Orthorhombic CrFI2 from first principles

This crystal was modelled from CrFCl2 (Immm) by replacing Cl by I.

Method
The geometry is from rev-vdW-DF2 (VASP, 520 eV cutoff) under symmetry constraints. Single-point runs followed with TM (VASP) and LDA (GPAW).

Computing times, on virtual CPUs of a shared Intel Xeon server
Method | k-points | One run
rev-vdW-DF2 (VASP) | 12×12×12 | not given
LDA (GPAW) | 12×12×12 | 5.8 min on 8 CPUs
TM (VASP) | 12×12×12 | not given
HSE06 (VASP) | 7×7×7 | not given
PBEsol+DMFT (w2dynamics) | 10×10×10 | not given
One run is the wall time to compute the 4-atom cell from scratch, at fixed geometry with those k-points, plus any analysis of its bands, orbitals and charges, which differs between methods. DMFT's k-points and times are for primitive cells, which can have fewer atoms, and one run covers its bands and all the iterations of its loop.

Spin-orbit coupling is left out of the properties listed below, though the crystal holds I. The formation energy's elemental references include the I2 molecule. The Fermi velocity is from interpolated bands, which at times puts it 10 to 20% too low. TM is Tao and Mo's meta-GGA, which comes from an expansion of the density matrix. TM typically makes a semiconductor's gap 1.0 eV too narrow. The density of states is a broadened average over interpolated bands, and can be 20% or more from the value at the Fermi level itself. The spins were started parallel, and another order may lie lower.

Properties
Band gap (eV): rev-vdW-DF2 gives 0.00, TM gives 0.28, LDA gives 0.00
Formation energy (eV/atom): rev-vdW-DF2 gives −1.328
Spin moment per atom (μB): rev-vdW-DF2 gives 0.75, TM gives 0.75, LDA gives 0.75
Volume per atom (Å³): rev-vdW-DF2 gives 25.74
Density of states at E_F (states/eV per atom): rev-vdW-DF2 gives 0.16, LDA gives 0.23
Mean Fermi velocity (10⁵ m/s): rev-vdW-DF2 gives 2.1, LDA gives 2.1

It has no band gap in rev-vdW-DF2, and the states at the Fermi level are mainly Cr d and I p. Dynamical mean-field theory (PBEsol+DMFT in w2dynamics; U = 5.7 eV and J = 0.7 eV on Cr d; a static U of 12 eV on F p and 3 eV on I p) describes the paramagnet at 600 K. Such results depend on U and J, and a gap is typically 0.6 eV off. The paramagnet is an insulator, whose states are 18% Cr d just below the gap and 63% just above. It has a gap of about 0.9 eV and unscreened d moments of up to 3.2 μB.

Structure
data_CrFI2
_symmetry_space_group_name_H-M 'Immm'
_symmetry_Int_Tables_number 71
_cell_length_a 3.877
_cell_length_b 3.926
_cell_length_c 13.528
_cell_angle_alpha 90
_cell_angle_beta 90
_cell_angle_gamma 90
loop_
_atom_site_label
_atom_site_fract_x
_atom_site_fract_y
_atom_site_fract_z
F1 0 0.5 0
I1 0.5 0 0.1402
Cr1 0 0 0